Relaxed structures: Pd2Ni3

Films of Pd2Ni3 with (110) faces were cut to different thicknesses. Each has the bulk's composition, and bare surfaces. The in-plane lattice was held at the bulk's, and all atoms relaxed.

The (110) surface of Pd2Ni3 (I4/mmm), 3.8 Å film, spin-polarized, relaxed in PBE (VASP):
10
Lattice="3.7829 0 0 -1.8914 8.9154 0 0 0 14.8916" pbc="T T F"
Pd 1.891 3.424 6.457
Pd 0 5.491 6.457
Ni 1.891 0 6.606
Ni 0 1.647 6.634
Ni 1.891 7.268 6.634
Ni 0 0 8.285
Ni 1.891 1.647 8.258
Ni 0 7.268 8.258
Pd 0 3.424 8.435
Pd 1.891 5.491 8.435

The (110) surface of Pd2Ni3 (I4/mmm), 5.7 Å film, spin-polarized, relaxed in PBE (VASP):
15
Lattice="3.7829 0 0 -1.8914 8.9154 0 0 0 16.7832" pbc="T T F"
Pd 1.891 3.371 6.391
Pd 0 5.545 6.391
Ni 1.891 0 6.724
Ni 0 1.608 6.671
Ni 1.891 7.307 6.671
Ni 0 0 8.392
Ni 1.891 1.714 8.392
Pd 0 3.5 8.392
Pd 1.891 5.416 8.392
Ni 0 7.201 8.392
Ni 1.891 0 10.059
Ni 0 1.608 10.112
Ni 1.891 7.307 10.112
Pd 1.891 3.371 10.392
Pd 0 5.545 10.392

The (110) surface of Pd2Ni3 (I4/mmm), 7.6 Å film, spin-polarized, relaxed in PBE (VASP):
20
Lattice="3.7829 0 0 -1.8914 8.9154 0 0 0 18.6748" pbc="T T F"
Pd 1.891 3.331 6.37
Pd 0 5.584 6.37
Ni 0 1.537 6.678
Ni 1.891 7.379 6.678
Ni 1.891 0 6.751
Pd 0 3.472 8.328
Pd 1.891 5.443 8.328
Ni 1.891 1.685 8.422
Ni 0 7.23 8.422
Ni 0 0 8.49
Ni 1.891 0 10.185
Ni 0 1.685 10.253
Pd 1.891 3.472 10.347
Pd 0 5.443 10.347
Ni 1.891 7.23 10.253
Ni 0 0 11.923
Ni 1.891 1.537 11.997
Ni 0 7.379 11.997
Pd 0 3.331 12.305
Pd 1.891 5.584 12.305
